Relaxed structures: Ga5N2PAs2

Biaxial strain was applied to Ga5N2PAs2 in the (0001) plane. Positive strain is tensile. Indices refer to the conventional cell of the ordered crystal (R3m). The atoms and the rest of the lattice relaxed, so that the only stress is the imposed one.

Ga5N2PAs2 (R3m), -0.8% biaxial strain in the (0001) plane, relaxed in r2SCAN (VASP):
{"group": "R3m", "cell": {"a": 3.633, "c": 45.306}, "sites": [["As", "3a", 0, 0, 0.2006], ["As", "3a", 0, 0, 0.7915], ["Ga", "3a", 0, 0, 0.1473], ["Ga", "3a", 0, 0, 0.3497], ["Ga", "3a", 0, 0, 0.5568], ["Ga", "3a", 0, 0, 0.7374], ["Ga", "3a", 0, 0, 0.9615], ["N", "3a", 0, 0, 0.0046], ["N", "3a", 0, 0, 0.3926], ["P", "3a", 0, 0, 0.6079]]}

Ga5N2PAs2 (R3m), -0.8% biaxial strain in the (0001) plane, relaxed in PBEsol (VASP):
{"group": "R3m", "cell": {"a": 3.618, "c": 45.407}, "sites": [["As", "3a", 0, 0, 0.2088], ["As", "3a", 0, 0, 0.7995], ["Ga", "3a", 0, 0, 0.0382], ["Ga", "3a", 0, 0, 0.263], ["Ga", "3a", 0, 0, 0.4428], ["Ga", "3a", 0, 0, 0.6503], ["Ga", "3a", 0, 0, 0.8525], ["N", "3a", 0, 0, 0.6075], ["N", "3a", 0, 0, 0.9953], ["P", "3a", 0, 0, 0.392]]}

Ga5N2PAs2 (R3m), -1.6% biaxial strain in the (0001) plane, relaxed in r2SCAN (VASP):
{"group": "R3m", "cell": {"a": 3.604, "c": 45.488}, "sites": [["As", "3a", 0, 0, 0.2087], ["As", "3a", 0, 0, 0.7995], ["Ga", "3a", 0, 0, 0.0384], ["Ga", "3a", 0, 0, 0.2626], ["Ga", "3a", 0, 0, 0.443], ["Ga", "3a", 0, 0, 0.6503], ["Ga", "3a", 0, 0, 0.8525], ["N", "3a", 0, 0, 0.6075], ["N", "3a", 0, 0, 0.9954], ["P", "3a", 0, 0, 0.3922]]}

Ga5N2PAs2 (R3m), -1.6% biaxial strain in the (0001) plane, relaxed in PBEsol (VASP):
{"group": "R3m", "cell": {"a": 3.589, "c": 45.588}, "sites": [["As", "3a", 0, 0, 0.2004], ["As", "3a", 0, 0, 0.791], ["Ga", "3a", 0, 0, 0.1476], ["Ga", "3a", 0, 0, 0.3497], ["Ga", "3a", 0, 0, 0.5574], ["Ga", "3a", 0, 0, 0.7369], ["Ga", "3a", 0, 0, 0.962], ["N", "3a", 0, 0, 0.0046], ["N", "3a", 0, 0, 0.3924], ["P", "3a", 0, 0, 0.6079]]}

Ga5N2PAs2 (R3m), -2.4% biaxial strain in the (0001) plane, relaxed in r2SCAN (VASP):
{"group": "R3m", "cell": {"a": 3.574, "c": 45.668}, "sites": [["As", "3a", 0, 0, 0.2089], ["As", "3a", 0, 0, 0.7996], ["Ga", "3a", 0, 0, 0.0382], ["Ga", "3a", 0, 0, 0.2627], ["Ga", "3a", 0, 0, 0.4428], ["Ga", "3a", 0, 0, 0.6502], ["Ga", "3a", 0, 0, 0.8523], ["N", "3a", 0, 0, 0.6076], ["N", "3a", 0, 0, 0.9955], ["P", "3a", 0, 0, 0.3922]]}

Ga5N2PAs2 (R3m), -2.4% biaxial strain in the (0001) plane, relaxed in PBEsol (VASP):
{"group": "R3m", "cell": {"a": 3.56, "c": 45.772}, "sites": [["As", "3a", 0, 0, 0.2003], ["As", "3a", 0, 0, 0.7908], ["Ga", "3a", 0, 0, 0.1478], ["Ga", "3a", 0, 0, 0.3497], ["Ga", "3a", 0, 0, 0.5576], ["Ga", "3a", 0, 0, 0.7369], ["Ga", "3a", 0, 0, 0.9621], ["N", "3a", 0, 0, 0.0046], ["N", "3a", 0, 0, 0.3923], ["P", "3a", 0, 0, 0.6079]]}

Ga5N2PAs2 (R3m), -2.4% biaxial strain in the (0001) plane, other dimensions held, relaxed in r2SCAN (VASP):
{"group": "R3m", "cell": {"a": 3.574, "c": 45.132}, "sites": [["As", "3a", 0, 0, 0.2089], ["As", "3a", 0, 0, 0.7997], ["Ga", "3a", 0, 0, 0.0383], ["Ga", "3a", 0, 0, 0.2627], ["Ga", "3a", 0, 0, 0.443], ["Ga", "3a", 0, 0, 0.6503], ["Ga", "3a", 0, 0, 0.8525], ["N", "3a", 0, 0, 0.6074], ["N", "3a", 0, 0, 0.9952], ["P", "3a", 0, 0, 0.3922]]}

Ga5N2PAs2 (R3m), -2.4% biaxial strain in the (0001) plane, other dimensions held, relaxed in PBEsol (VASP):
{"group": "R3m", "cell": {"a": 3.56, "c": 45.228}, "sites": [["As", "3a", 0, 0, 0.2003], ["As", "3a", 0, 0, 0.7908], ["Ga", "3a", 0, 0, 0.1477], ["Ga", "3a", 0, 0, 0.3497], ["Ga", "3a", 0, 0, 0.5574], ["Ga", "3a", 0, 0, 0.7369], ["Ga", "3a", 0, 0, 0.9621], ["N", "3a", 0, 0, 0.0048], ["N", "3a", 0, 0, 0.3925], ["P", "3a", 0, 0, 0.6079]]}
